Crystal record: Ba2CuPdSn6 (Amm2)

Ba2CuPdSn6 was built from BaPdSn3 (I4mm) by replacing 50% of the Pd by Cu in an ordered pattern.

How was it computed?
r2SCAN: meta-GGA DFT, gave the structure
PBEsol: plane-wave DFT, relaxed for itself
PET-MAD-S 1.6: machine-learned potential, relaxed for itself

Computing times, on virtual CPUs of a shared AMD EPYC server
Method | k-points | One run
r2SCAN | 5×5×5 | 2 min on 1 CPU
PBEsol | 5×5×5 | 77 s on 1 CPU
r2SCAN+SOC | 5×5×5 | 2.4 min on 2 CPUs
HSE06 | 5×5×5 | 85 s on 6 CPUs
PET-MAD-S 1.6 | n/a | under 1 s on 1 CPU
One run is the wall time to compute the 10-atom cell from scratch, at fixed geometry with those k-points, plus any analysis of its bands, orbitals and charges, which differs between methods.

The density of states is a broadened average over interpolated bands, and can be 20% or more from the value at the Fermi level itself.

Where are the atoms?
data_Ba2CuPdSn6
_symmetry_space_group_name_H-M 'Amm2'
_symmetry_Int_Tables_number 38
_cell_length_a 6.985
_cell_length_b 6.988
_cell_length_c 11.114
_cell_angle_alpha 90
_cell_angle_beta 90
_cell_angle_gamma 90
loop_
_atom_site_label
_atom_site_fract_x
_atom_site_fract_y
_atom_site_fract_z
Cu1 0.5 0 0.85
Pd1 0 0 0.3492
Sn1 0 0 0.5894
Sn2 0.5 0 0.0874
Sn3 0.2511 0.2509 0.2502
Ba1 0 0 0.0005
Ba2 0.5 0 0.4986

What does the calculation predict?
Property | Method and value
Formation energy (eV/atom) | r2SCAN gives −0.553, PBEsol gives −0.586, PET-MAD-S 1.6 gives −0.557
Volume per atom (Å³) | r2SCAN gives 27.12, PBEsol gives 26.23, PET-MAD-S 1.6 gives 27.05
Bulk modulus (GPa) | PBEsol gives 60, PET-MAD-S 1.6 gives 54
Density of states within 0.4 eV of E_F (states/eV per atom) | r2SCAN gives 0.33, PBEsol gives 0.34
Shear modulus (GPa) | PBEsol gives 29, PET-MAD-S 1.6 gives 23
Debye temperature from elasticity (K) | PBEsol gives 222, PET-MAD-S 1.6 gives 201

It has no band gap in r2SCAN. It has none in HSE06 either.

What is known of its stability?
At 0 K, r2SCAN finds no imaginary vibration at the zone centre.